Relaxed structures: InN

A uniaxial stress strained InN along [110]. Positive strain is tensile. The atoms and the rest of the lattice relaxed, so that the only stress is the imposed one.

InN (F-43m), relaxed in SOGGA11 (VASP):
{"group": "F-43m", "cell": {"a": 5.014}, "sites": [["In", "4a", 0, 0, 0], ["N", "4c", 0.25, 0.25, 0.25]]}

InN (F-43m), -1% uniaxial strain along [110], relaxed in r2SCAN (VASP):
{"group": "Imm2", "cell": {"a": 3.503, "b": 3.535, "c": 5.041}, "sites": [["In", "2a", 0, 0, 0.0009], ["N", "2b", 0, 0.5, 0.2491]]}

InN (F-43m), -1% uniaxial strain along [110], relaxed in PBEsol (Quantum ESPRESSO):
{"group": "Imm2", "cell": {"a": 3.485, "b": 3.517, "c": 5.014}, "sites": [["In", "2a", 0, 0, 0.0009], ["N", "2b", 0, 0.5, 0.2491]]}

InN (F-43m), -1% uniaxial strain along [110], relaxed in LDA (VASP):
{"group": "Imm2", "cell": {"a": 3.463, "b": 3.494, "c": 4.983}, "sites": [["In", "2a", 0, 0, 0.0009], ["N", "2b", 0, 0.5, 0.2491]]}

InN (F-43m), -1% uniaxial strain along [110], relaxed in SOGGA11 (VASP):
{"group": "Imm2", "cell": {"a": 3.51, "b": 3.54, "c": 5.055}, "sites": [["In", "2a", 0, 0, 0.0009], ["N", "2b", 0, 0.5, 0.2491]]}

InN (F-43m), -1% uniaxial strain along [110], relaxed in WC (SIESTA):
{"group": "Imm2", "cell": {"a": 3.52, "b": 3.552, "c": 5.066}, "sites": [["In", "2a", 0, 0, 0.0009], ["N", "2b", 0, 0.5, 0.2491]]}

InN (F-43m), +1% uniaxial strain along [110], relaxed in r2SCAN (VASP):
{"group": "Imm2", "cell": {"a": 3.543, "b": 3.574, "c": 4.966}, "sites": [["In", "2a", 0, 0, 0.0008], ["N", "2b", 0, 0.5, 0.2492]]}

InN (F-43m), +1% uniaxial strain along [110], relaxed in PBEsol (Quantum ESPRESSO):
{"group": "Imm2", "cell": {"a": 3.524, "b": 3.555, "c": 4.939}, "sites": [["In", "2a", 0, 0, 0.9991], ["N", "2b", 0, 0.5, 0.7509]]}

InN (F-43m), +1% uniaxial strain along [110], relaxed in LDA (VASP):
{"group": "Imm2", "cell": {"a": 3.502, "b": 3.533, "c": 4.907}, "sites": [["In", "2a", 0, 0, 0.0009], ["N", "2b", 0, 0.5, 0.2491]]}

InN (F-43m), +1% uniaxial strain along [110], relaxed in WC (SIESTA):
{"group": "Imm2", "cell": {"a": 3.56, "b": 3.591, "c": 4.989}, "sites": [["In", "2a", 0, 0, 0.0009], ["N", "2b", 0, 0.5, 0.2491]]}

InN (F-43m), +2% uniaxial strain along [110], relaxed in r2SCAN (VASP):
{"group": "Imm2", "cell": {"a": 3.548, "b": 3.609, "c": 4.926}, "sites": [["In", "2a", 0, 0, 0.9983], ["N", "2b", 0, 0.5, 0.7517]]}

InN (F-43m), +2% uniaxial strain along [110], relaxed in PBEsol (Quantum ESPRESSO):
{"group": "Imm2", "cell": {"a": 3.528, "b": 3.59, "c": 4.9}, "sites": [["In", "2a", 0, 0, 0.9983], ["N", "2b", 0, 0.5, 0.7517]]}

InN (F-43m), +2% uniaxial strain along [110], relaxed in LDA (VASP):
{"group": "Imm2", "cell": {"a": 3.506, "b": 3.568, "c": 4.868}, "sites": [["In", "2a", 0, 0, 0.9982], ["N", "2b", 0, 0.5, 0.7518]]}

InN (F-43m), +2% uniaxial strain along [110], relaxed in SOGGA11 (VASP):
{"group": "Imm2", "cell": {"a": 3.558, "b": 3.616, "c": 4.923}, "sites": [["In", "2a", 0, 0, 0.0018], ["N", "2b", 0, 0.5, 0.2482]]}

InN (F-43m), +2% uniaxial strain along [110], relaxed in WC (SIESTA):
{"group": "Imm2", "cell": {"a": 3.565, "b": 3.627, "c": 4.949}, "sites": [["In", "2a", 0, 0, 0.9983], ["N", "2b", 0, 0.5, 0.7517]]}

InN (F-43m), +2% uniaxial strain along [110], other dimensions held, relaxed in r2SCAN (VASP):
{"group": "Imm2", "cell": {"a": 3.539, "b": 3.609, "c": 5.004}, "sites": [["In", "2a", 0, 0, 0.9982], ["N", "2b", 0, 0.5, 0.7518]]}

InN (F-43m), +2% uniaxial strain along [110], other dimensions held, relaxed in PBEsol (Quantum ESPRESSO):
{"group": "Imm2", "cell": {"a": 3.52, "b": 3.59, "c": 4.978}, "sites": [["In", "2a", 0, 0, 0.9981], ["N", "2b", 0, 0.5, 0.7519]]}

InN (F-43m), +2% uniaxial strain along [110], other dimensions held, relaxed in LDA (VASP):
{"group": "Imm2", "cell": {"a": 3.498, "b": 3.568, "c": 4.946}, "sites": [["In", "2a", 0, 0, 0.9981], ["N", "2b", 0, 0.5, 0.7519]]}

InN (F-43m), +2% uniaxial strain along [110], other dimensions held, relaxed in SOGGA11 (VASP):
{"group": "Imm2", "cell": {"a": 3.545, "b": 3.616, "c": 5.014}, "sites": [["In", "2a", 0, 0, 0.998], ["N", "2b", 0, 0.5, 0.752]]}

InN (F-43m), +2% uniaxial strain along [110], other dimensions held, relaxed in WC (SIESTA):
{"group": "Imm2", "cell": {"a": 3.556, "b": 3.627, "c": 5.028}, "sites": [["In", "2a", 0, 0, 0.0018], ["N", "2b", 0, 0.5, 0.2482]]}
